Relaxed structures: CaAu2In

One point defect at a time was put into CaAu2In: Au-on-In antisite; Ca-on-Au antisite. The perfect cell has 32 atoms. Its lattice was held, and the atoms relaxed.

CaAu2In (Fm-3m), relaxed in r2SCAN:
{"group": "Fm-3m", "cell": {"a": 6.981}, "sites": [["Au", "8c", 0.25, 0.25, 0.25], ["Ca", "4a", 0, 0, 0], ["In", "4b", 0, 0, 0.5]]}

CaAu2In (Fm-3m), relaxed in PBEsol:
{"group": "Fm-3m", "cell": {"a": 6.908}, "sites": [["Au", "8c", 0.25, 0.25, 0.25], ["Ca", "4a", 0, 0, 0], ["In", "4b", 0, 0, 0.5]]}

CaAu2In (Fm-3m), relaxed in r2SCAN+SOC:
{"group": "Fm-3m", "cell": {"a": 6.96}, "sites": [["Au", "8c", 0.25, 0.25, 0.25], ["Ca", "4a", 0, 0, 0], ["In", "4b", 0, 0, 0.5]]}

A neutral Au-on-In antisite in CaAu2In (Fm-3m), 32-atom cell, relaxed in r2SCAN:
{"group": "Fm-3m", "cell": {"a": 13.963}, "sites": [["Au", "4b", 0, 0, 0.5], ["Au", "32f", 0.1228, 0.1228, 0.1228], ["Au", "32f", 0.1276, 0.1276, 0.3724], ["Ca", "8c", 0.25, 0.25, 0.25], ["Ca", "24e", 0, 0, 0.2561], ["In", "4a", 0, 0, 0], ["In", "24d", 0, 0.25, 0.25]]}

A neutral Au-on-In antisite in CaAu2In (Fm-3m), 32-atom cell, relaxed in PBEsol:
{"group": "Fm-3m", "cell": {"a": 13.816}, "sites": [["Au", "4b", 0, 0, 0.5], ["Au", "32f", 0.1235, 0.1235, 0.1235], ["Au", "32f", 0.1262, 0.1262, 0.3738], ["Ca", "8c", 0.25, 0.25, 0.25], ["Ca", "24e", 0, 0, 0.2548], ["In", "4a", 0, 0, 0], ["In", "24d", 0, 0.25, 0.25]]}

A neutral Au-on-In antisite in CaAu2In (Fm-3m), 32-atom cell, relaxed in r2SCAN+SOC:
{"group": "Fm-3m", "cell": {"a": 13.92}, "sites": [["Au", "4b", 0, 0, 0.5], ["Au", "32f", 0.1228, 0.1228, 0.1228], ["Au", "32f", 0.1274, 0.1274, 0.3726], ["Ca", "8c", 0.25, 0.25, 0.25], ["Ca", "24e", 0, 0, 0.256], ["In", "4a", 0, 0, 0], ["In", "24d", 0, 0.25, 0.25]]}

A neutral Ca-on-Au antisite in CaAu2In (Fm-3m), 32-atom cell, relaxed in r2SCAN:
{"group": "F-43m", "cell": {"a": 13.963}, "sites": [["Au", "4b", 0, 0, 0.5], ["Au", "4c", 0.25, 0.25, 0.25], ["Au", "4d", 0.25, 0.25, 0.75], ["Au", "24f", 0, 0, 0.2311], ["Au", "24g", 0.0002, 0.25, 0.75], ["Ca", "4a", 0, 0, 0], ["Ca", "16e", 0.1227, 0.1227, 0.6227], ["Ca", "16e", 0.1331, 0.1331, 0.1331], ["In", "16e", 0.1218, 0.1218, 0.3782], ["In", "16e", 0.1319, 0.1319, 0.8681]]}

A neutral Ca-on-Au antisite in CaAu2In (Fm-3m), 32-atom cell, relaxed in PBEsol:
{"group": "F-43m", "cell": {"a": 13.816}, "sites": [["Au", "4b", 0, 0, 0.5], ["Au", "4c", 0.25, 0.25, 0.25], ["Au", "4d", 0.25, 0.25, 0.75], ["Au", "24f", 0, 0, 0.2349], ["Au", "24g", 0.0006, 0.25, 0.75], ["Ca", "4a", 0, 0, 0], ["Ca", "16e", 0.1228, 0.1228, 0.6228], ["Ca", "16e", 0.1324, 0.1324, 0.1324], ["In", "16e", 0.1223, 0.1223, 0.3777], ["In", "16e", 0.1316, 0.1316, 0.8684]]}

A neutral Ca-on-Au antisite in CaAu2In (Fm-3m), 32-atom cell, relaxed in r2SCAN+SOC:
{"group": "F-43m", "cell": {"a": 13.92}, "sites": [["Au", "4b", 0, 0, 0.5], ["Au", "4c", 0.25, 0.25, 0.25], ["Au", "4d", 0.25, 0.25, 0.75], ["Au", "24f", 0, 0, 0.2314], ["Au", "24g", 0.0002, 0.25, 0.75], ["Ca", "4a", 0, 0, 0], ["Ca", "16e", 0.1226, 0.1226, 0.6226], ["Ca", "16e", 0.1328, 0.1328, 0.1328], ["In", "16e", 0.122, 0.122, 0.378], ["In", "16e", 0.1319, 0.1319, 0.8681]]}
